Relaxed structures: MgSbF5

Biaxial strain was applied to MgSbF5 in the (010) plane. Positive strain is tensile. Indices refer to the conventional cell of the ordered crystal (P21/c). The atoms and the rest of the lattice relaxed, so that the only stress is the imposed one.

MgSbF5 (P21/c), -0.8% biaxial strain in the (010) plane, relaxed in PBE (VASP):
{"group": "P2_1/c", "cell": {"a": 5.597, "b": 10.224, "c": 8.058, "beta": 119.84}, "sites": [["F", "4e", 0.1673, 0.6592, 0.5608], ["F", "4e", 0.1973, 0.5817, 0.1583], ["F", "4e", 0.2817, 0.0605, 0.3079], ["F", "4e", 0.3048, 0.1727, 0.6122], ["F", "4e", 0.3549, 0.1003, 0.9635], ["Mg", "4e", 0.4681, 0.5269, 0.6855], ["Sb", "4e", 0.0571, 0.2194, 0.3326]]}

MgSbF5 (P21/c), +0.8% biaxial strain in the (010) plane, relaxed in PBE (VASP):
{"group": "P2_1/c", "cell": {"a": 5.688, "b": 10.105, "c": 8.188, "beta": 119.84}, "sites": [["F", "4e", 0.1677, 0.6579, 0.5647], ["F", "4e", 0.1933, 0.5795, 0.1635], ["F", "4e", 0.2908, 0.0646, 0.3082], ["F", "4e", 0.2988, 0.1714, 0.6093], ["F", "4e", 0.3604, 0.1021, 0.9648], ["Mg", "4e", 0.4696, 0.5263, 0.6854], ["Sb", "4e", 0.06, 0.2206, 0.3346]]}

MgSbF5 (P21/c), +1.6% biaxial strain in the (010) plane, relaxed in PBE (VASP):
{"group": "P2_1/c", "cell": {"a": 5.733, "b": 10.048, "c": 8.253, "beta": 119.84}, "sites": [["F", "4e", 0.1681, 0.6572, 0.567], ["F", "4e", 0.1916, 0.5785, 0.1661], ["F", "4e", 0.2946, 0.0663, 0.3083], ["F", "4e", 0.296, 0.1708, 0.6077], ["F", "4e", 0.363, 0.103, 0.9654], ["Mg", "4e", 0.4702, 0.526, 0.6854], ["Sb", "4e", 0.0615, 0.2211, 0.3355]]}

MgSbF5 (P21/c), +1.6% biaxial strain in the (010) plane, other dimensions held, relaxed in PBE (VASP):
{"group": "P2_1/c", "cell": {"a": 5.733, "b": 10.164, "c": 8.253, "beta": 119.84}, "sites": [["F", "4e", 0.1697, 0.6582, 0.569], ["F", "4e", 0.1922, 0.5791, 0.1672], ["F", "4e", 0.2933, 0.0668, 0.3064], ["F", "4e", 0.2957, 0.1697, 0.6074], ["F", "4e", 0.362, 0.1024, 0.965], ["Mg", "4e", 0.4694, 0.5259, 0.6844], ["Sb", "4e", 0.0618, 0.2201, 0.3358]]}
